Relaxed structures: Pb2SSe

One point defect at a time was put into strained Pb2SSe: Se-on-S antisite; Se vacancy. The perfect cell has 32 atoms. Its lattice was held, and the atoms relaxed.

Pb2SSe (Pmmm), under +0.75% of biaxial strain in the (100) plane ({110} on the underlying cubic axes), relaxed in PBEsol (Quantum ESPRESSO):
{"group": "Pmmm", "cell": {"a": 4.218, "b": 4.281, "c": 6.049}, "sites": [["Pb", "1a", 0, 0, 0], ["Pb", "1h", 0.5, 0.5, 0.5], ["S", "1c", 0, 0, 0.5], ["Se", "1f", 0.5, 0.5, 0]]}

A neutral Se-on-S antisite in Pb2SSe (Pmmm), under +0.75% of biaxial strain in the (100) plane ({110} on the underlying cubic axes), 32-atom cell, relaxed in PBEsol (Quantum ESPRESSO):
{"group": "Fmmm", "cell": {"a": 12.099, "b": 16.871, "c": 17.122}, "sites": [["Pb", "8d", 0.25, 0, 0.25], ["Pb", "8e", 0.25, 0.25, 0], ["Pb", "8f", 0.25, 0.25, 0.25], ["Pb", "8g", 0.2458, 0, 0], ["Pb", "16m", 0, 0.1251, 0.1249], ["Pb", "16m", 0, 0.1269, 0.373], ["S", "4a", 0, 0, 0], ["S", "8c", 0, 0.25, 0.25], ["S", "8h", 0, 0.2495, 0], ["S", "8i", 0, 0, 0.2498], ["Se", "4b", 0, 0, 0.5], ["Se", "32p", 0.2498, 0.1251, 0.1251]]}

A neutral Se vacancy in Pb2SSe (Pmmm), under +0.75% of biaxial strain in the (100) plane ({110} on the underlying cubic axes), 32-atom cell, relaxed in PBEsol (Quantum ESPRESSO):
{"group": "Fmmm", "cell": {"a": 12.099, "b": 16.871, "c": 17.122}, "sites": [["Pb", "8d", 0.25, 0, 0.25], ["Pb", "8e", 0.25, 0.25, 0], ["Pb", "8f", 0.25, 0.25, 0.25], ["Pb", "8g", 0.2437, 0, 0.5], ["Pb", "16m", 0, 0.1201, 0.3791], ["Pb", "16m", 0, 0.1254, 0.1248], ["S", "32p", 0.2493, 0.1246, 0.3754], ["Se", "4a", 0, 0, 0], ["Se", "8c", 0, 0.25, 0.25], ["Se", "8h", 0, 0.2486, 0.5], ["Se", "8i", 0, 0, 0.2492]]}
